Crystal record: WTaSeTe3 (Pm)

WTaSeTe3 was derived from WMoSeTe3 (Pm; itself made from MoTe2 by substitution) by replacing Mo by Ta.

The geometry is from PBE+D3(BJ) (VASP, 450 eV cutoff) under symmetry constraints.

Computing times, on virtual CPUs of a shared server
Method | k-points | One run
PBE+D3(BJ) (VASP) | 5×9×3 | 4.3 min on 2 CPUs
LAK (VASP) | 5×9×3 | 3.9 min on 6 CPUs
One run is the wall time to compute the 12-atom cell from scratch, at fixed geometry with those k-points, plus any analysis of its bands, orbitals and charges, which differs between methods.

The density of states is a broadened average over interpolated bands, and can be 20% or more from the value at the Fermi level itself.

Property | PBE+D3(BJ)
Formation energy (eV/atom) | −0.284
Volume per atom (Å³) | 23.80
Density of states within 0.4 eV of E_F (states/eV per atom) | 0.41

It has no band gap in PBE+D3(BJ), and the states at the Fermi level are mainly W d, Te p and Ta d. Local-orbital optB88-vdW in the program CP2K disagrees on the volume per atom, giving 26.21 Å³.

The crystal is monoclinic (Pm). Its primitive cell in POSCAR format:
WTaSeTe3
1.0
0 6.3047 0.0158
3.4455 0 0
0 0.0147 -13.1471
Se Ta Te W
2 2 6 2
Direct
0.0893 0 0.4005
0.9352 0.5 0.601
0.7075 0 0.4971
0.8139 0.5 0.9919
0.5794 0.5 0.3425
0.423 0 0.6573
0.5577 0 0.1095
0.4173 0.5 0.8906
0.0731 0.5 0.1623
0.9223 0 0.8352
0.3107 0.5 0.5048
0.1707 0 0.0074